Relaxed structures: MoSi7C8

The amount of Ge in MoSi7C8 was varied, by putting it in place of one Si atom (site 3 of 7) in cells of 48 and 16 atoms. In each cell the atoms and the lattice relaxed.

MoSi7C8 (P3m1), relaxed in BEEF-vdW (VASP):
{"group": "P3m1", "cell": {"a": 3.098, "c": 20.73}, "sites": [["C", "1a", 0, 0, 0.22], ["C", "1a", 0, 0, 0.4639], ["C", "1a", 0, 0, 0.855], ["C", "1b", "1/3", "2/3", 0.0983], ["C", "1b", "1/3", "2/3", 0.5856], ["C", "1c", "2/3", "1/3", 0.3422], ["C", "1c", "2/3", "1/3", 0.707], ["C", "1c", "2/3", "1/3", 0.9766], ["Mo", "1a", 0, 0, 0.7525], ["Si", "1a", 0, 0, 0.1283], ["Si", "1a", 0, 0, 0.3721], ["Si", "1b", "1/3", "2/3", 0.0065], ["Si", "1b", "1/3", "2/3", 0.4938], ["Si", "1c", "2/3", "1/3", 0.2502], ["Si", "1c", "2/3", "1/3", 0.6155], ["Si", "1c", "2/3", "1/3", 0.8843]]}

Ge substituting for Si (site 3 of 7) in MoSi7C8 (P3m1), 4.76% Ge, relaxed in r2SCAN (VASP):
{"group": "P31m", "cell": {"a": 5.359, "c": 20.67}, "sites": [["C", "1a", 0, 0, 0.1011], ["C", "1a", 0, 0, 0.5861], ["C", "2b", "1/3", "2/3", 0.0978], ["C", "2b", "1/3", "2/3", 0.5849], ["C", "3c", 0, 0.3333, 0.3423], ["C", "3c", 0, 0.3453, 0.9745], ["C", "3c", 0, 0.3536, 0.7064], ["C", "3c", 0, 0.6659, 0.2202], ["C", "3c", 0, 0.6669, 0.4637], ["C", "3c", 0, 0.6682, 0.8534], ["Ge", "1a", 0, 0, 0.0057], ["Mo", "3c", 0, 0.6855, 0.7512], ["Si", "1a", 0, 0, 0.4939], ["Si", "2b", "1/3", "2/3", 0.0056], ["Si", "2b", "1/3", "2/3", 0.4934], ["Si", "3c", 0, 0.3332, 0.2504], ["Si", "3c", 0, 0.3355, 0.8826], ["Si", "3c", 0, 0.3355, 0.6151], ["Si", "3c", 0, 0.6656, 0.1286], ["Si", "3c", 0, 0.6668, 0.3721]]}

Ge substituting for Si (site 3 of 7) in MoSi7C8 (P3m1), 4.76% Ge, relaxed in PBEsol (GPAW):
{"group": "P31m", "cell": {"a": 5.361, "c": 20.683}, "sites": [["C", "1a", 0, 0, 0.1009], ["C", "1a", 0, 0, 0.5864], ["C", "2b", "1/3", "2/3", 0.0975], ["C", "2b", "1/3", "2/3", 0.5854], ["C", "3c", 0, 0.3333, 0.3424], ["C", "3c", 0, 0.3454, 0.9739], ["C", "3c", 0, 0.351, 0.7073], ["C", "3c", 0, 0.6659, 0.2202], ["C", "3c", 0, 0.6669, 0.464], ["C", "3c", 0, 0.6683, 0.8524], ["Ge", "1a", 0, 0, 0.0054], ["Mo", "3c", 0, 0.6825, 0.7515], ["Si", "1a", 0, 0, 0.4943], ["Si", "2b", "1/3", "2/3", 0.0052], ["Si", "2b", "1/3", "2/3", 0.4938], ["Si", "3c", 0, 0.3331, 0.2504], ["Si", "3c", 0, 0.3351, 0.6156], ["Si", "3c", 0, 0.3355, 0.882], ["Si", "3c", 0, 0.6654, 0.1284], ["Si", "3c", 0, 0.6668, 0.3722]]}

Ge substituting for Si (site 3 of 7) in MoSi7C8 (P3m1), 4.76% Ge, relaxed in BEEF-vdW (VASP):
{"group": "P31m", "cell": {"a": 5.379, "c": 20.766}, "sites": [["C", "1a", 0, 0, 0.1015], ["C", "1a", 0, 0, 0.5858], ["C", "2b", "1/3", "2/3", 0.0978], ["C", "2b", "1/3", "2/3", 0.5848], ["C", "3c", 0, 0.3333, 0.3423], ["C", "3c", 0, 0.3462, 0.9745], ["C", "3c", 0, 0.351, 0.7062], ["C", "3c", 0, 0.6658, 0.2203], ["C", "3c", 0, 0.6669, 0.4636], ["C", "3c", 0, 0.6682, 0.8535], ["Ge", "1a", 0, 0, 0.0058], ["Mo", "3c", 0, 0.6825, 0.7514], ["Si", "1a", 0, 0, 0.4938], ["Si", "2b", "1/3", "2/3", 0.0056], ["Si", "2b", "1/3", "2/3", 0.4934], ["Si", "3c", 0, 0.3331, 0.2504], ["Si", "3c", 0, 0.3352, 0.6149], ["Si", "3c", 0, 0.3356, 0.8826], ["Si", "3c", 0, 0.6654, 0.1287], ["Si", "3c", 0, 0.6668, 0.372]]}

Ge substituting for Si (site 3 of 7) in MoSi7C8 (P3m1), 14.3% Ge, relaxed in r2SCAN (VASP):
16
Lattice="3.1063 0 0 -1.5532 2.6902 0 0 0 20.7647" pbc="T T T"
Ge 0 1.793 0.122
C 0 1.793 2.118
Si 0 0 2.721
C 0 0 4.617
Si 1.553 0.897 5.238
C 1.553 0.897 7.138
Si 0 0 7.751
C 0 0 9.647
Si 0 1.793 10.262
C 0 1.793 12.158
Si 1.553 0.897 12.771
C 1.553 0.897 14.664
Mo 0 0 15.58
C 0 0 17.696
Si 1.553 0.897 18.298
C 1.553 0.897 20.186

Ge substituting for Si (site 3 of 7) in MoSi7C8 (P3m1), 14.3% Ge, relaxed in PBEsol (GPAW):
16
Lattice="3.1081 0 0 -1.554 2.6917 0 0 0 20.7733" pbc="T T T"
Ge 0 1.794 0.116
C 0 1.794 2.114
Si 0 0 2.72
C 0 0 4.618
Si 1.554 0.897 5.241
C 1.554 0.897 7.144
Si 0 0 7.759
C 0 0 9.657
Si 0 1.794 10.274
C 0 1.794 12.173
Si 1.554 0.897 12.788
C 1.554 0.897 14.688
Mo 0 0 15.593
C 0 0 17.682
Si 1.554 0.897 18.29
C 1.554 0.897 20.179

Ge substituting for Si (site 3 of 7) in MoSi7C8 (P3m1), 14.3% Ge, relaxed in BEEF-vdW (VASP):
16
Lattice="3.1194 0 0 -1.5597 2.7015 0 0 0 20.8685" pbc="T T T"
Ge 0 1.801 0.122
C 0 1.801 2.137
Si 0 0 2.742
C 0 0 4.645
Si 1.56 0.901 5.268
C 1.56 0.901 7.176
Si 0 0 7.792
C 0 0 9.695
Si 0 1.801 10.312
C 0 1.801 12.216
Si 1.56 0.901 12.832
C 1.56 0.901 14.73
Mo 0 0 15.66
C 0 0 17.784
Si 1.56 0.901 18.383
C 1.56 0.901 20.28
